Relaxed structures: MgZnSSe

Hydrostatic pressure was applied to MgZnSSe. The atoms and the lattice relaxed at each pressure.

MgZnSSe (Pmm2), relaxed in r2SCAN (VASP):
{"group": "Pmm2", "cell": {"a": 3.981, "b": 4.016, "c": 5.678}, "sites": [["Mg", "1d", 0.5, 0.5, 0.5144], ["S", "1c", 0.5, 0, 0.7606], ["Se", "1b", 0, 0.5, 0.2365], ["Zn", "1a", 0, 0, 0.9885]]}

MgZnSSe (Pmm2), at 0.5 GPa, relaxed in r2SCAN (VASP):
{"group": "Pmm2", "cell": {"a": 3.97, "b": 4.005, "c": 5.664}, "sites": [["Mg", "1d", 0.5, 0.5, 0.5145], ["S", "1c", 0.5, 0, 0.7605], ["Se", "1b", 0, 0.5, 0.2366], ["Zn", "1a", 0, 0, 0.9884]]}

MgZnSSe (Pmm2), at 0.5 GPa, relaxed in PBEsol (VASP):
{"group": "Pmm2", "cell": {"a": 3.95, "b": 3.993, "c": 5.657}, "sites": [["Mg", "1d", 0.5, 0.5, 0.5151], ["S", "1c", 0.5, 0, 0.7624], ["Se", "1b", 0, 0.5, 0.2344], ["Zn", "1a", 0, 0, 0.9881]]}

MgZnSSe (Pmm2), at 1 GPa, relaxed in r2SCAN (VASP):
{"group": "Pmm2", "cell": {"a": 3.96, "b": 3.995, "c": 5.65}, "sites": [["Mg", "1d", 0.5, 0.5, 0.5145], ["S", "1c", 0.5, 0, 0.7605], ["Se", "1b", 0, 0.5, 0.2366], ["Zn", "1a", 0, 0, 0.9884]]}

MgZnSSe (Pmm2), at 1 GPa, relaxed in PBEsol (VASP):
{"group": "Pmm2", "cell": {"a": 3.939, "b": 3.983, "c": 5.643}, "sites": [["Mg", "1d", 0.5, 0.5, 0.5151], ["S", "1c", 0.5, 0, 0.7623], ["Se", "1b", 0, 0.5, 0.2345], ["Zn", "1a", 0, 0, 0.9881]]}

MgZnSSe (Pmm2), at 2 GPa, relaxed in r2SCAN (VASP):
{"group": "Pmm2", "cell": {"a": 3.939, "b": 3.976, "c": 5.623}, "sites": [["Mg", "1d", 0.5, 0.5, 0.5147], ["S", "1c", 0.5, 0, 0.7605], ["Se", "1b", 0, 0.5, 0.2367], ["Zn", "1a", 0, 0, 0.9882]]}

MgZnSSe (Pmm2), at 2 GPa, relaxed in PBEsol (VASP):
{"group": "Pmm2", "cell": {"a": 3.918, "b": 3.964, "c": 5.617}, "sites": [["Mg", "1d", 0.5, 0.5, 0.5153], ["S", "1c", 0.5, 0, 0.7622], ["Se", "1b", 0, 0.5, 0.2346], ["Zn", "1a", 0, 0, 0.9879]]}
